Relaxed structures: SiGe

Films of SiGe with (010) faces were cut to different thicknesses. Hydrogen caps every broken bond. Indices refer to the conventional cell of the ordered crystal (Cm). On the cubic axes of the simpler crystal in which Si and Ge aren't told apart, (010) is of the type {110}. The in-plane lattice was held at the bulk's, and all atoms relaxed.

The (010) surface of SiGe (Cm), 3.9 Å film, hydrogen-capped, relaxed in r2SCAN (VASP):
24
Lattice="11.7684 0.0022 0 -0.004 5.5436 0 0 0 17.5175" pbc="T T F"
H 7.817 0.544 6.532
H 1.944 3.616 6.546
H 9.846 3.652 6.539
H 3.967 0.546 6.6
H 11.749 0.51 6.59
H 5.856 3.655 6.612
Si 3.951 1.419 7.808
Ge 7.816 1.424 7.793
Si 11.764 1.375 7.804
Ge 1.958 2.722 7.797
Si 5.856 2.777 7.818
Ge 9.836 2.773 7.8
Si 11.742 0.006 9.699
Si 5.878 4.146 9.713
Ge 1.93 4.194 9.724
Si 9.833 4.192 9.709
Ge 3.95 5.544 9.717
Ge 7.84 5.495 9.721
H 11.742 0.884 10.905
H 5.863 3.281 10.927
H 9.85 3.319 10.917
H 7.831 0.845 10.972
H 3.964 0.879 10.978
H 1.931 3.315 10.985

The (010) surface of SiGe (Cm), 5.9 Å film, hydrogen-capped, relaxed in r2SCAN (VASP):
30
Lattice="11.7684 0.0022 0 -0.004 5.5436 0 0 0 19.4845" pbc="T T F"
H 7.819 0.556 6.523
H 1.932 3.602 6.526
H 3.976 0.543 6.593
H 11.738 0.493 6.621
H 5.856 3.668 6.623
H 9.858 3.656 6.555
Si 3.954 1.416 7.802
Ge 7.814 1.426 7.792
Si 11.763 1.368 7.829
Ge 1.958 2.72 7.786
Si 5.853 2.784 7.825
Ge 9.839 2.775 7.817
Ge 3.954 0.023 9.742
Si 11.746 0.014 9.742
Si 5.873 4.132 9.742
Ge 1.936 4.175 9.742
Si 9.832 4.186 9.742
Ge 7.836 5.509 9.742
Si 3.954 1.416 11.683
Ge 7.814 1.426 11.692
Si 11.763 1.368 11.656
Ge 1.958 2.72 11.698
Si 5.853 2.784 11.66
Ge 9.839 2.775 11.668
H 3.976 0.543 12.892
H 11.738 0.493 12.863
H 5.856 3.668 12.862
H 9.858 3.656 12.93
H 7.819 0.556 12.961
H 1.932 3.602 12.958

The (010) surface of SiGe (Cm), 7.9 Å film, hydrogen-capped, relaxed in r2SCAN (VASP):
36
Lattice="11.7684 0.0022 0 -0.004 5.5436 0 0 0 21.4516" pbc="T T F"
H 7.812 0.571 6.509
H 1.932 3.589 6.52
H 3.983 0.544 6.6
H 11.739 0.482 6.636
H 5.849 3.68 6.644
H 9.866 3.653 6.554
Si 3.956 1.415 7.811
Ge 7.812 1.43 7.786
Si 11.763 1.364 7.838
Ge 1.957 2.716 7.787
Si 5.851 2.786 7.84
Ge 9.841 2.773 7.817
Ge 1.933 4.175 9.741
Si 9.833 4.182 9.744
Ge 7.838 5.509 9.734
Ge 3.954 0.023 9.754
Si 11.743 0.016 9.757
Si 5.875 4.129 9.764
Si 3.95 1.409 11.708
Ge 7.82 1.404 11.71
Si 11.761 1.358 11.688
Ge 1.955 2.736 11.718
Si 5.857 2.787 11.695
Ge 9.837 2.796 11.698
Si 11.737 0.016 13.611
Si 5.877 4.135 13.613
Si 9.838 4.188 13.641
Ge 3.955 5.543 13.635
Ge 1.926 4.201 13.666
Ge 7.839 5.489 13.664
H 11.736 0.909 14.807
H 5.853 3.253 14.816
H 7.818 0.818 14.932
H 3.983 0.88 14.897
H 1.925 3.342 14.943
H 9.865 3.317 14.852
